Relaxed structures: Cu3In2AlO6

In Cu3In2AlO6, one In atom in 6 was replaced by Zn or Pb. All runs used one cell of 36 atoms, in which the atoms and the lattice relaxed.

Zn substituting for In in Cu3In2AlO6 (C2/m), 1 in 6, spin-polarized, relaxed in PBEsol:
36
Lattice="5.7693 -4.6503 -0.0588 5.7693 4.6503 -0.0588 -4.4724 0 8.198" pbc="T T T"
Cu 5.742 0.04 -0.052
Cu 5.742 3.06 -0.052
Cu 5.769 -3.1 -0.039
O 3.997 -3.1 0.259
O 3.983 0.054 0.262
O 3.983 3.046 0.262
In 8.867 -0.049 1.348
In 3.098 -1.501 1.407
Zn 3.104 1.55 1.414
O 8.041 -1.595 2.56
O 2.271 0.045 2.619
O 8.032 1.55 2.558
Cu 6.239 -1.574 2.894
Cu 6.216 1.55 2.892
Cu 0.47 0.024 2.953
O 4.418 -1.554 3.141
O 4.409 1.55 3.133
O -1.352 0.004 3.2
Al 3.538 -3.1 4.031
Al 3.546 0.03 4.004
Al 3.546 3.071 4.004
O 2.669 -1.551 4.928
O 8.438 0.001 4.87
O 2.671 1.55 4.943
Cu 6.62 -0.006 5.106
Cu 0.851 -1.544 5.165
Cu 0.853 1.55 5.179
O -0.96 -1.538 5.509
O 4.809 -0.012 5.451
O -0.958 1.55 5.502
In 3.95 -1.568 6.704
In 3.977 1.55 6.676
In -1.819 0.018 6.763
O 3.041 0.013 7.838
O 3.041 3.087 7.838
O 3.058 -3.1 7.881

Pb substituting for In in Cu3In2AlO6 (C2/m), 1 in 6, relaxed in PBEsol:
36
Lattice="5.7872 -4.7396 -0.0576 5.7872 4.7396 -0.0576 -4.4831 0 8.3732" pbc="T T T"
O 4.049 -0.121 0.161
O 4.049 3.281 0.161
O 3.986 -3.16 0.259
In 8.911 0.011 1.396
Pb 3.082 1.58 1.42
In 3.124 -1.591 1.454
O 8.081 1.58 2.641
O 8.035 -1.481 2.718
O 2.248 -0.099 2.776
Cu 6.234 -1.5 3.046
Cu 0.447 -0.08 3.103
Cu 6.264 1.58 3.056
O 4.41 -1.569 3.235
O -1.377 -0.011 3.293
O 4.442 1.58 3.302
Al 3.548 -3.16 4.138
Al 3.545 -0.011 4.161
Al 3.545 3.171 4.161
O 2.684 -1.588 5.049
O 8.471 0.009 4.992
O 2.675 1.58 5.051
Cu 0.856 -1.61 5.326
Cu 6.643 0.03 5.268
Cu 0.854 1.58 5.285
O -0.978 -1.598 5.64
O 4.81 0.018 5.583
O -0.962 1.58 5.61
In 3.994 -1.569 6.783
In -1.793 -0.011 6.84
In 3.949 1.58 6.831
O 3.004 -3.16 7.812
O 3.099 -0.015 8.01
O 3.099 3.175 8.01
Cu 1.243 -3.16 8.147
Cu 1.323 -0.109 8.244
Cu 1.323 3.268 8.244
